Computed properties of CrIrGa (P3m1)

The starting structure is a calculated one from the Alexandria database (agm002058065).

Our DFT code relaxed the cell in r2SCAN, with our DFT code's soft PAW datasets, plane waves to 500 eV, Gaussian smearing of 0.1 eV. A copy was also relaxed with the hybrid HSE06 (our DFT code) and the machine-learned potential MACE-MPA-0.

Computing times, on virtual CPUs of a shared AMD EPYC server
Method | k-points | One run
r2SCAN (our DFT code) | 10×10×7 | 1.8 min on 1 CPU
MS2 (VASP) | 10×10×7 | not given
r2SCAN+SOC (VASP) | 10×10×7 | not given
rMGGAC (VASP) | 10×10×7 | not given
HSE06 (our DFT code) | 8×8×6 | 70 s on 8 CPUs
MACE-MPA-0 | n/a | under 1 s on 1 CPU
PBEsol+DMFT (w2dynamics) | 12×12×8 | not given
One run is the wall time to compute the 6-atom cell from scratch, at fixed geometry with those k-points, plus any analysis of its bands, orbitals and charges, which differs between methods. DMFT's k-points and times are for primitive cells, which can have fewer atoms, and one run covers its bands and all the iterations of its loop.

r2SCAN tends to overstate a metal's moments. HSE06 tends to make a metal's bands too wide and its moments too large, so a GGA is often nearer to measurement. Bulk CrIrGa was computed with parallel spins. At its relaxed geometry under PBEsol, one antiparallel start ends within 15 meV per magnetic atom, so the true order is left open. That test may not hold for r2SCAN, which finds much larger moments.

Trigonal, P3m1 (No. 156), with a = 4.284 Å, c = 5.310 Å
Cr 1a (0, 0, 0.981), 1b (1/3, 2/3, 0.200)
Ga 1b (1/3, 2/3, 0.700), 1c (2/3, 1/3, 0.316)
Ir 1a (0, 0, 0.475), 1c (2/3, 1/3, 0.820)

Property | Method and value
Formation energy (eV/atom) | r2SCAN gives −0.251, HSE06 gives −0.321, MACE-MPA-0 gives −0.206
Spin moment per atom (μB) | r2SCAN gives 1.06, HSE06 gives 1.12
Volume per atom (Å³) | r2SCAN gives 14.07, HSE06 gives 14.21, MACE-MPA-0 gives 13.79
Bulk modulus (GPa) | r2SCAN gives 183, HSE06 gives 182, MACE-MPA-0 gives 170

It has no band gap in r2SCAN, and the states at the Fermi level are mainly Cr d and Ir d. It has none in HSE06 either. PBEsol in the program GPAW has no result, as it didn't converge within the allowed steps. Dynamical mean-field theory (PBEsol+DMFT in w2dynamics; U = 4.5 eV and J = 0.7 eV on Cr d) describes the paramagnet at 600 K. Such results depend on U and J. The paramagnet is a bad metal, in which d electrons of Cr scatter too strongly to form quasiparticles, so it has no mass enhancement. It has unscreened d moments of up to 3.4 μB.

At 0 K, PBEsol in our DFT code finds no imaginary vibration at the zone centre.